RuCo2Pt3Ni2 (P4mm)

This crystal was modelled from FeCo2Pt3Ni2 (P4mm; itself made from NiPt by substitution) by replacing Fe by Ru.

Structure relaxed by PBEsol in the program GPAW. Also run on that structure: r2SCAN (VASP). Relaxed separately: the machine-learned potential MACE-MPA-0 and RPBE (VASP).

Computing times, on virtual CPUs of a shared server
Method | k-points | One run
PBEsol (GPAW) | 14×14×3 | 7.8 min on 8 CPUs
RPBE (VASP) | 14×14×3 | not given
r2SCAN (VASP) | 14×14×3 | not given
MACE-MPA-0 | n/a | under 1 s on 1 CPU
One run is the wall time to compute the 8-atom cell from scratch, at fixed geometry with those k-points, plus any analysis of its bands, orbitals and charges, which differs between methods.

The density of states is a broadened average over interpolated bands, and can be 20% or more from the value at the Fermi level itself. The spins were started parallel, and another order may lie lower.

The crystal is tetragonal, P4mm (No. 99), with a = 2.644 Å, c = 14.427 Å. Its sites are Ru 1a (0, 0, 0.5015); Co 1b (1/2, 1/2, 0.6173), 1b (1/2, 1/2, 0.8736); Ni 1b (1/2, 1/2, 0.1272), 1b (1/2, 1/2, 0.3809); Pt 1a (0, 0, 0.9997), 1a (0, 0, 0.2537), 1a (0, 0, 0.7462).

Property | Method and value
Formation energy (eV/atom) | PBEsol gives −0.021, MACE-MPA-0 gives −0.030, RPBE gives −0.036
Spin moment per atom (μB) | PBEsol gives 0.48, r2SCAN gives 0.64, RPBE gives 0.53
Volume per atom (Å³) | PBEsol gives 12.61, MACE-MPA-0 gives 13.18, RPBE gives 13.39
Bulk modulus (GPa) | MACE-MPA-0 gives 228
Density of states at E_F (states/eV per atom) | PBEsol gives 1.22, r2SCAN gives 0.98, RPBE gives 1.32

It has no band gap in PBEsol, and the states at the Fermi level are mainly Ni d, Co d and Pt d.

At 0 K, MACE-MPA-0 finds no imaginary vibration at the zone centre.